Relaxed structures: Sr2Pd3Ge

One point defect at a time was put into Sr2Pd3Ge: Pd-on-Ge antisite; Pd vacancy. The perfect cell has 24 atoms. Its lattice was held, and the atoms relaxed.

Sr2Pd3Ge (R-3m), relaxed in SG4 (VASP):
{"group": "R-3m", "cell": {"a": 5.7, "c": 12.655}, "sites": [["Ge", "3a", 0, 0, 0], ["Pd", "9d", 0, 0.5, 0.5], ["Sr", "6c", 0, 0, 0.3738]]}

A neutral Pd-on-Ge antisite in Sr2Pd3Ge (R-3m), 24-atom cell, relaxed in r2SCAN (our DFT code):
{"group": "R-3m", "cell": {"a": 11.532, "c": 12.726}, "sites": [["Ge", "9e", 0, 0.5, 0], ["Pd", "3a", 0, 0, 0], ["Pd", "18g", 0, 0.2513, 0.5], ["Pd", "18h", 0.0826, 0.1653, 0.1749], ["Sr", "6c", 0, 0, 0.3742], ["Sr", "18h", 0.0076, 0.5038, 0.6285]]}

A neutral Pd-on-Ge antisite in Sr2Pd3Ge (R-3m), 24-atom cell, relaxed in PBEsol (our DFT code):
{"group": "R-3m", "cell": {"a": 11.394, "c": 12.62}, "sites": [["Ge", "9e", 0, 0.5, 0], ["Pd", "3a", 0, 0, 0], ["Pd", "18g", 0, 0.2512, 0.5], ["Pd", "18h", 0.0826, 0.1652, 0.1753], ["Sr", "6c", 0, 0, 0.3753], ["Sr", "18h", 0.008, 0.504, 0.6277]]}

A neutral Pd-on-Ge antisite in Sr2Pd3Ge (R-3m), 24-atom cell, relaxed in SG4 (VASP):
{"group": "R-3m", "cell": {"a": 11.401, "c": 12.655}, "sites": [["Ge", "9e", 0, 0.5, 0], ["Pd", "3a", 0, 0, 0], ["Pd", "18g", 0, 0.2512, 0.5], ["Pd", "18h", 0.0826, 0.1653, 0.1751], ["Sr", "6c", 0, 0, 0.3754], ["Sr", "18h", 0.0077, 0.5038, 0.6275]]}

A neutral Pd vacancy in Sr2Pd3Ge (R-3m), 24-atom cell, relaxed in r2SCAN (our DFT code):
{"group": "C2/m", "cell": {"a": 10.785, "b": 11.532, "c": 7.894, "beta": 95.62}, "sites": [["Ge", "4h", 0, 0.2483, 0.5], ["Ge", "4i", 0.2434, 0.5, 0.0038], ["Pd", "2b", 0, 0.5, 0], ["Pd", "4f", 0.25, 0.25, 0.5], ["Pd", "8j", 0.1252, 0.3741, 0.7496], ["Pd", "8j", 0.1288, 0.1239, 0.7508], ["Sr", "4i", 0.1163, 0, 0.3586], ["Sr", "4i", 0.1248, 0.5, 0.3777], ["Sr", "8j", 0.1275, 0.2521, 0.1265]]}

A neutral Pd vacancy in Sr2Pd3Ge (R-3m), 24-atom cell, relaxed in PBEsol (our DFT code):
{"group": "C2/m", "cell": {"a": 10.68, "b": 11.394, "c": 7.809, "beta": 95.42}, "sites": [["Ge", "4h", 0, 0.2488, 0.5], ["Ge", "4i", 0.2432, 0.5, 0.0046], ["Pd", "2b", 0, 0.5, 0], ["Pd", "4f", 0.25, 0.25, 0.5], ["Pd", "8j", 0.1254, 0.3741, 0.7502], ["Pd", "8j", 0.1293, 0.1238, 0.7506], ["Sr", "4i", 0.1174, 0, 0.3606], ["Sr", "4i", 0.1254, 0.5, 0.3786], ["Sr", "8j", 0.1263, 0.2518, 0.1256]]}

A neutral Pd vacancy in Sr2Pd3Ge (R-3m), 24-atom cell, relaxed in SG4 (VASP):
{"group": "C2/m", "cell": {"a": 10.7, "b": 11.401, "c": 7.818, "beta": 95.31}, "sites": [["Ge", "4h", 0, 0.2487, 0.5], ["Ge", "4i", 0.2426, 0.5, 0.0049], ["Pd", "2b", 0, 0.5, 0], ["Pd", "4f", 0.25, 0.25, 0.5], ["Pd", "8j", 0.1254, 0.3741, 0.7503], ["Pd", "8j", 0.1297, 0.1237, 0.7502], ["Sr", "4i", 0.1176, 0, 0.3607], ["Sr", "4i", 0.1253, 0.5, 0.3787], ["Sr", "8j", 0.1261, 0.2514, 0.1254]]}
